Relaxed structures: MgZnAl4O8

In MgZnAl4O8, every Al atom was replaced by Sc, Ga or In. Each began in the structure of MgZnAl4O8, and the atoms and the lattice relaxed within its symmetry.

MgZnIn4O8 (F-43m), relaxed in PBEsol (VASP):
{"group": "F-43m", "cell": {"a": 8.944}, "sites": [["In", "16e", 0.1254, 0.1254, 0.8746], ["Mg", "4b", 0, 0, 0.5], ["O", "16e", 0.1193, 0.1193, 0.1193], ["O", "16e", 0.1309, 0.1309, 0.6309], ["Zn", "4c", 0.25, 0.25, 0.25]]}

MgZnGa4O8 (F-43m), held on the lattice of MgZnAl4O8, relaxed in PBEsol (VASP):
{"group": "F-43m", "cell": {"a": 8.102}, "sites": [["Ga", "16e", 0.1256, 0.1256, 0.8744], ["Mg", "4b", 0, 0, 0.5], ["O", "16e", 0.1146, 0.1146, 0.1146], ["O", "16e", 0.1349, 0.1349, 0.6349], ["Zn", "4c", 0.25, 0.25, 0.25]]}
